Ag2InGaTe4 (Fmm2)

Ag2InGaTe4 was modelled from AgInTe2 (I-42d) by replacing 50% of the In by Ga in an ordered pattern, then rearranging the Ag and Ga atoms into a pattern of space group I-42m.

We optimised the atoms and lattice with plane-wave LDA in VASP, keeping the symmetry. We then ran the hybrid PBE0 (VASP) on the result. For comparison we relaxed it with the machine-learned potential PET-OMAD-S and r2SCAN+D4 (VASP).

Computing times, on virtual CPUs of a shared server
Method | k-points | Work | Runs | Total CPU time
LDA (VASP) | 4×4×4 | 5 cells of 8 atoms, relaxed, some with phonons and elastic constants | 62 | 1.9 h
r2SCAN+D4 (VASP) | 4×4×4 | 2 cells of 8 atoms, relaxed | 17 | 99 min
PBE0 (VASP) | 3×3×3 | 2 cells of 8 atoms, fixed geometry | 2 | 78 min
PET-OMAD-S | n/a | 5 cells of 8 atoms, relaxed, some with phonons and elastic constants | 80 | 0.6 min
This crystal was computed as one of a series. A total includes any relaxation, mostly from another method's geometry, and further runs for band edges, spin states, other properties or references, whose cells and meshes can differ.

The relaxed crystal lies within 0.1 Å of the higher symmetry I-42m. In a test of crystals so near a higher symmetry, about one in twenty had stopped over 1 meV per atom short of its minimum. Spin-orbit coupling is left out of the properties listed below, though the crystal holds Te.

The crystal is orthorhombic (Fmm2). Its primitive cell in extended XYZ format, in Å:
8
Lattice="4.4029 0 6.3103 0 -4.3903 6.3103 4.4029 -4.3903 0" pbc="T T T"
Ag 4.403 -4.39 0.004
Ag 4.403 -4.39 6.314
Ga 6.604 -6.585 9.466
In 2.201 -2.195 3.157
Te 2.201 -4.28 7.863
Te 4.514 -2.195 4.753
Te 4.292 -6.585 4.753
Te 6.604 -4.5 7.863

In has 4 Te at 2.81 Å; Ga has 4 Te at 2.63 Å; Ag has 4 Te at 2.69 to 2.70 Å.

Property | Method and value
Band gap (eV) | LDA gives 0.00, PBE0 gives 1.25, r2SCAN+D4 gives 0.20
Formation energy (eV/atom) | LDA gives −0.192, PET-OMAD-S gives −0.199
Volume per atom (Å³) | LDA gives 30.49, PET-OMAD-S gives 31.58, r2SCAN+D4 gives 31.84
Bulk modulus (GPa) | LDA gives 52, PET-OMAD-S gives 45
Shear modulus (GPa) | LDA gives 16, PET-OMAD-S gives 18
Debye temperature from elasticity (K) | LDA gives 171, PET-OMAD-S gives 181
Highest TO phonon at Γ (cm⁻¹) | LDA gives 211, PET-OMAD-S gives 204

It has no band gap in LDA.

At 0 K, LDA finds no imaginary vibration at the zone centre.